Relaxed structures: K2SnCl6

In K2SnCl6, every K atom was replaced by Na, Rb or Cs. Each began in the structure of K2SnCl6, and the atoms and the lattice relaxed within its symmetry.

K2SnCl6 (Fm-3m), unstable to distortion according to a learned potential, relaxed in r2SCAN (VASP):
{"group": "Fm-3m", "cell": {"a": 9.998}, "sites": [["Cl", "24e", 0, 0, 0.2441], ["K", "8c", 0.25, 0.25, 0.25], ["Sn", "4a", 0, 0, 0]]}

K2SnCl6 (Fm-3m), unstable to distortion according to a learned potential, relaxed in BLYP (VASP):
{"group": "Fm-3m", "cell": {"a": 10.44}, "sites": [["Cl", "24e", 0, 0, 0.2396], ["K", "8c", 0.25, 0.25, 0.25], ["Sn", "4a", 0, 0, 0]]}

K2SnCl6 (Fm-3m), unstable to distortion according to a learned potential, relaxed in LAK (VASP):
{"group": "Fm-3m", "cell": {"a": 9.922}, "sites": [["Cl", "24e", 0, 0, 0.2467], ["K", "8c", 0.25, 0.25, 0.25], ["Sn", "4a", 0, 0, 0]]}

K2SnCl6 (Fm-3m), unstable to distortion according to a learned potential, relaxed in WC (SIESTA):
{"group": "Fm-3m", "cell": {"a": 9.865}, "sites": [["Cl", "24e", 0, 0, 0.25], ["K", "8c", 0.25, 0.25, 0.25], ["Sn", "4a", 0, 0, 0]]}

Na2SnCl6 (Fm-3m), unstable to distortion according to a learned potential, relaxed in r2SCAN (VASP):
{"group": "Fm-3m", "cell": {"a": 9.815}, "sites": [["Cl", "24e", 0, 0, 0.2477], ["Na", "8c", 0.25, 0.25, 0.25], ["Sn", "4a", 0, 0, 0]]}

Na2SnCl6 (Fm-3m), unstable to distortion according to a learned potential, relaxed in PBEsol (GPAW):
{"group": "Fm-3m", "cell": {"a": 9.742}, "sites": [["Cl", "24e", 0, 0, 0.2493], ["Na", "8c", 0.25, 0.25, 0.25], ["Sn", "4a", 0, 0, 0]]}

Na2SnCl6 (Fm-3m), unstable to distortion according to a learned potential, relaxed in BLYP (VASP):
{"group": "Fm-3m", "cell": {"a": 10.164}, "sites": [["Cl", "24e", 0, 0, 0.245], ["Na", "8c", 0.25, 0.25, 0.25], ["Sn", "4a", 0, 0, 0]]}

Na2SnCl6 (Fm-3m), unstable to distortion according to a learned potential, relaxed in WC (SIESTA):
{"group": "Fm-3m", "cell": {"a": 9.689}, "sites": [["Cl", "24e", 0, 0, 0.2533], ["Na", "8c", 0.25, 0.25, 0.25], ["Sn", "4a", 0, 0, 0]]}

Rb2SnCl6 (Fm-3m), relaxed in BLYP (VASP):
{"group": "Fm-3m", "cell": {"a": 10.658}, "sites": [["Cl", "24e", 0, 0, 0.2352], ["Rb", "8c", 0.25, 0.25, 0.25], ["Sn", "4a", 0, 0, 0]]}

Rb2SnCl6 (Fm-3m), relaxed in WC (SIESTA):
{"group": "Fm-3m", "cell": {"a": 9.971}, "sites": [["Cl", "24e", 0, 0, 0.2478], ["Rb", "8c", 0.25, 0.25, 0.25], ["Sn", "4a", 0, 0, 0]]}

Cs2SnCl6 (Fm-3m), relaxed in BLYP (VASP):
{"group": "Fm-3m", "cell": {"a": 11.022}, "sites": [["Cl", "24e", 0, 0, 0.228], ["Cs", "8c", 0.25, 0.25, 0.25], ["Sn", "4a", 0, 0, 0]]}

Cs2SnCl6 (Fm-3m), relaxed in LAK (VASP):
{"group": "Fm-3m", "cell": {"a": 10.371}, "sites": [["Cl", "24e", 0, 0, 0.2376], ["Cs", "8c", 0.25, 0.25, 0.25], ["Sn", "4a", 0, 0, 0]]}

Cs2SnCl6 (Fm-3m), relaxed in WC (SIESTA):
{"group": "Fm-3m", "cell": {"a": 10.162}, "sites": [["Cl", "24e", 0, 0, 0.2438], ["Cs", "8c", 0.25, 0.25, 0.25], ["Sn", "4a", 0, 0, 0]]}

Rb2SnCl6 (Fm-3m), held on the lattice of K2SnCl6, relaxed in r2SCAN (VASP):
{"group": "Fm-3m", "cell": {"a": 9.998}, "sites": [["Cl", "24e", 0, 0, 0.2441], ["Rb", "8c", 0.25, 0.25, 0.25], ["Sn", "4a", 0, 0, 0]]}

Rb2SnCl6 (Fm-3m), held on the lattice of K2SnCl6, relaxed in PBEsol (GPAW):
{"group": "Fm-3m", "cell": {"a": 9.92}, "sites": [["Cl", "24e", 0, 0, 0.2457], ["Rb", "8c", 0.25, 0.25, 0.25], ["Sn", "4a", 0, 0, 0]]}

Rb2SnCl6 (Fm-3m), held on the lattice of K2SnCl6, relaxed in BLYP (VASP):
{"group": "Fm-3m", "cell": {"a": 10.444}, "sites": [["Cl", "24e", 0, 0, 0.2394], ["Rb", "8c", 0.25, 0.25, 0.25], ["Sn", "4a", 0, 0, 0]]}

Rb2SnCl6 (Fm-3m), held on the lattice of K2SnCl6, relaxed in WC (SIESTA):
{"group": "Fm-3m", "cell": {"a": 9.864}, "sites": [["Cl", "24e", 0, 0, 0.25], ["Rb", "8c", 0.25, 0.25, 0.25], ["Sn", "4a", 0, 0, 0]]}
